Relaxed structures: Na3BiO4

Films of Na3BiO4 were cut with (010) or (110) faces. Each has the bulk's composition, and bare surfaces. The in-plane lattice was held at the bulk's, and all atoms relaxed.

The (010) surface of Na3BiO4 (P2/c), 13.4 Å film, relaxed in r2SCAN (VASP):
32
Lattice="5.6542 0.0072 0 -1.9809 5.4807 0 0 0 25.0215" pbc="T T F"
Na 4.241 0.005 6.651
Na 0.423 2.742 6.823
O 2.208 1.297 6.865
O -1.361 4.187 6.865
Bi 1.414 0.002 8.216
Na 3.25 2.746 8.279
O 5.219 1.178 8.463
O 1.282 4.314 8.463
O 2.408 1.139 9.845
O -1.561 4.345 9.845
Bi 4.241 0.005 10.08
Na 0.423 2.742 10.054
O 5.016 1.3 11.482
O 1.485 4.191 11.482
Na 1.414 0.002 11.721
Na 3.25 2.746 11.798
Na 0.423 2.742 13.224
Na 4.241 0.005 13.301
O 2.188 1.296 13.54
O -1.342 4.188 13.54
Bi 1.414 0.002 14.941
Na 3.25 2.746 14.968
O 5.235 1.143 15.176
O 1.266 4.349 15.176
O 2.392 1.174 16.558
O -1.545 4.31 16.558
Na 0.423 2.742 16.743
Bi 4.241 0.005 16.805
O 5.035 1.301 18.157
Na 3.25 2.746 18.199
O 1.466 4.191 18.157
Na 1.414 0.002 18.37

The (010) surface of Na3BiO4 (P2/c), 13.4 Å film, relaxed in PBEsol (VASP):
32
Lattice="5.6755 0 0 -1.9953 5.5229 0 0 0 25.0215" pbc="T T F"
Na 4.257 0 6.644
Na 0.421 2.761 6.817
O 2.206 1.302 6.853
O -1.364 4.221 6.853
Bi 1.419 0 8.21
Na 3.259 2.761 8.265
O 5.242 1.174 8.451
O 1.276 4.349 8.451
O 2.421 1.137 9.837
O -1.578 4.386 9.837
Na 0.421 2.761 10.044
Bi 4.257 0 10.065
O 5.022 1.304 11.471
O 1.496 4.219 11.471
Na 1.419 0 11.718
Na 3.259 2.761 11.801
Na 0.421 2.761 13.221
Na 4.257 0 13.304
O 2.184 1.304 13.551
O -1.342 4.219 13.551
Bi 1.419 0 14.957
Na 3.259 2.761 14.978
O 5.258 1.137 15.185
O 1.26 4.386 15.185
O 2.405 1.174 16.57
O -1.562 4.349 16.57
Bi 4.257 0 16.812
Na 0.421 2.761 16.757
O 5.044 1.302 18.168
Na 3.259 2.761 18.204
O 1.474 4.221 18.168
Na 1.419 0 18.378

The (110) surface of Na3BiO4 (P2/c), 8.5 Å film, relaxed in r2SCAN (VASP):
32
Lattice="5.6542 0.0046 0 -1.9809 8.6307 0 0 0 20.8284" pbc="T T F"
Na 4.385 2.985 6.604
O 3.594 0.938 6.728
Na 0.758 7.536 6.668
O -0.322 5.279 6.958
Na 5.451 0.328 7.65
O 2.444 6.286 7.686
O 0.656 2.503 7.781
Bi 1.413 4.39 7.868
Na 2.505 1.305 8.657
O 3.342 3.845 8.707
O -0.557 7.73 8.663
Bi 4.277 5.86 8.783
O 0.455 4.909 9.661
Na -0.484 2.69 9.834
Na 1.427 7.13 9.935
O 4.179 0.674 10.189
O 3.468 6.133 10.639
Na -1.415 8.303 10.893
Na 2.477 4.113 10.994
O 1.538 1.894 11.168
Bi 3.371 0.947 12.045
O 4.305 2.962 12.121
Na -0.512 5.497 12.171
O 0.569 7.703 12.165
Bi 0.58 2.412 12.96
O 1.337 4.299 13.048
O 5.203 0.522 13.142
Na 2.196 6.479 13.179
O 2.315 1.523 13.871
O 4.053 5.869 14.101
Na 3.262 3.822 14.224
Na -0.746 7.898 14.161

The (110) surface of Na3BiO4 (P2/c), 8.5 Å film, relaxed in PBEsol (VASP):
32
Lattice="5.6755 0 0 -1.9953 8.6886 0 0 0 20.8284" pbc="T T F"
Na 4.414 2.984 6.585
Na 0.82 7.557 6.643
O 3.666 0.907 6.694
O -0.282 5.288 6.917
Na -0.07 0.314 7.452
O 2.492 6.274 7.603
O 0.704 2.514 7.738
Bi 1.438 4.41 7.864
Na 2.574 1.304 8.625
O -0.542 7.761 8.604
O 3.372 3.852 8.673
Bi 4.314 5.878 8.734
O 0.466 4.935 9.646
Na -0.48 2.68 9.813
Na 1.439 7.177 9.956
O 4.172 0.681 10.243
O 3.499 6.164 10.585
Na -1.439 8.357 10.873
Na 2.475 4.165 11.016
O 1.529 1.911 11.183
Bi 3.357 0.967 12.094
O 4.299 2.993 12.155
Na -0.578 5.541 12.203
O 0.542 7.773 12.224
Bi 0.557 2.435 12.964
O 1.291 4.331 13.09
O 5.179 0.571 13.225
Na 2.066 6.531 13.377
O 2.277 1.557 13.912
O 4.005 5.938 14.135
Na 3.257 3.861 14.244
Na -0.82 7.977 14.185
